Relaxed structures: FeGa3

Shear strain was applied to FeGa3 between [100] and [001]. The strain is the decrease of the right angle between them, in hundredths of a radian. Only the atoms relaxed in the strained cells.

FeGa3 (P42/mnm), +2.25% shear strain between [100] and [001], relaxed in r2SCAN (VASP):
{"group": "P2_1/c", "cell": {"a": 6.186, "b": 6.186, "c": 8.864, "beta": 132.95}, "sites": [["Fe", "4e", 0.1585, 0.157, 0.0014], ["Ga", "2b", 0.5, 0, 0], ["Ga", "2c", 0, 0, 0.5], ["Ga", "4e", 0.0799, 0.1546, 0.2363], ["Ga", "4e", 0.3908, 0.6557, 0.7368]]}

FeGa3 (P42/mnm), +2.25% shear strain between [100] and [001], relaxed in PBEsol (GPAW):
{"group": "P2_1/c", "cell": {"a": 6.203, "b": 6.202, "c": 8.869, "beta": 133.07}, "sites": [["Fe", "4e", 0.1572, 0.1557, 0.0014], ["Ga", "2b", 0.5, 0, 0], ["Ga", "2c", 0, 0, 0.5], ["Ga", "4e", 0.0797, 0.1555, 0.2371], ["Ga", "4e", 0.3928, 0.6565, 0.7378]]}

FeGa3 (P42/mnm), +4.5% shear strain between [100] and [001], relaxed in r2SCAN (VASP):
{"group": "P2_1/c", "cell": {"a": 6.187, "b": 6.186, "c": 8.764, "beta": 132.28}, "sites": [["Fe", "4e", 0.1601, 0.1569, 0.0028], ["Ga", "2b", 0.5, 0, 0], ["Ga", "2c", 0, 0, 0.5], ["Ga", "4e", 0.0778, 0.1542, 0.2356], ["Ga", "4e", 0.3902, 0.6557, 0.7375]]}

FeGa3 (P42/mnm), +4.5% shear strain between [100] and [001], relaxed in PBEsol (GPAW):
{"group": "P2_1/c", "cell": {"a": 6.204, "b": 6.202, "c": 8.768, "beta": 132.4}, "sites": [["Fe", "4e", 0.1588, 0.1556, 0.0028], ["Ga", "2b", 0.5, 0, 0], ["Ga", "2c", 0, 0, 0.5], ["Ga", "4e", 0.078, 0.1549, 0.2367], ["Ga", "4e", 0.3923, 0.6568, 0.7383]]}

FeGa3 (P42/mnm), +6.75% shear strain between [100] and [001], relaxed in r2SCAN (VASP):
{"group": "P2_1/c", "cell": {"a": 6.189, "b": 6.186, "c": 8.663, "beta": 131.6}, "sites": [["Fe", "4e", 0.1617, 0.1567, 0.0043], ["Ga", "2b", 0.5, 0, 0], ["Ga", "2c", 0, 0, 0.5], ["Ga", "4e", 0.0756, 0.1536, 0.2351], ["Ga", "4e", 0.3897, 0.6558, 0.7381]]}

FeGa3 (P42/mnm), +6.75% shear strain between [100] and [001], relaxed in PBEsol (GPAW):
{"group": "P2_1/c", "cell": {"a": 6.206, "b": 6.202, "c": 8.668, "beta": 131.73}, "sites": [["Fe", "4e", 0.1604, 0.1554, 0.0043], ["Ga", "2b", 0.5, 0, 0], ["Ga", "2c", 0, 0, 0.5], ["Ga", "4e", 0.0761, 0.1541, 0.2364], ["Ga", "4e", 0.3919, 0.657, 0.739]]}
